Relaxed structures: Fe3Ni5

In Fe3Ni5 at 2.5 GPa, every Fe atom was replaced by Mn or Pt. Each began in the structure of Fe3Ni5, and the atoms and the lattice relaxed at 2.5 GPa within its symmetry.

Fe3Ni5 (R-3m), at 2.5 GPa, spin-polarized, relaxed in PBEsol:
{"group": "R-3m", "cell": {"a": 2.458, "c": 48.392}, "sites": [["Fe", "3a", 0, 0, 0], ["Fe", "6c", 0, 0, 0.1247], ["Ni", "3b", 0, 0, 0.5], ["Ni", "6c", 0, 0, 0.25], ["Ni", "6c", 0, 0, 0.3748]]}

Mn3Ni5 (R-3m), at 2.5 GPa, spin-polarized, relaxed in PBEsol:
{"group": "R-3m", "cell": {"a": 2.426, "c": 48.054}, "sites": [["Mn", "3a", 0, 0, 0], ["Mn", "6c", 0, 0, 0.1246], ["Ni", "3b", 0, 0, 0.5], ["Ni", "6c", 0, 0, 0.2497], ["Ni", "6c", 0, 0, 0.3744]]}

Mn3Ni5 (R-3m), at 2.5 GPa, spin-polarized, relaxed in r2SCAN (doubtful):
{"group": "R-3m", "cell": {"a": 2.617, "c": 47.59}, "sites": [["Mn", "3a", 0, 0, 0], ["Mn", "6c", 0, 0, 0.1246], ["Ni", "3b", 0, 0, 0.5], ["Ni", "6c", 0, 0, 0.2503], ["Ni", "6c", 0, 0, 0.3748]]}

Pt3Ni5 (R-3m), at 2.5 GPa, spin-polarized, relaxed in PBEsol:
{"group": "R-3m", "cell": {"a": 2.634, "c": 49.35}, "sites": [["Ni", "3b", 0, 0, 0.5], ["Ni", "6c", 0, 0, 0.2524], ["Ni", "6c", 0, 0, 0.3764], ["Pt", "3a", 0, 0, 0], ["Pt", "6c", 0, 0, 0.1239]]}

Pt3Ni5 (R-3m), at 2.5 GPa, spin-polarized, relaxed in r2SCAN:
{"group": "R-3m", "cell": {"a": 2.651, "c": 49.771}, "sites": [["Ni", "3b", 0, 0, 0.5], ["Ni", "6c", 0, 0, 0.2526], ["Ni", "6c", 0, 0, 0.3764], ["Pt", "3a", 0, 0, 0], ["Pt", "6c", 0, 0, 0.1239]]}
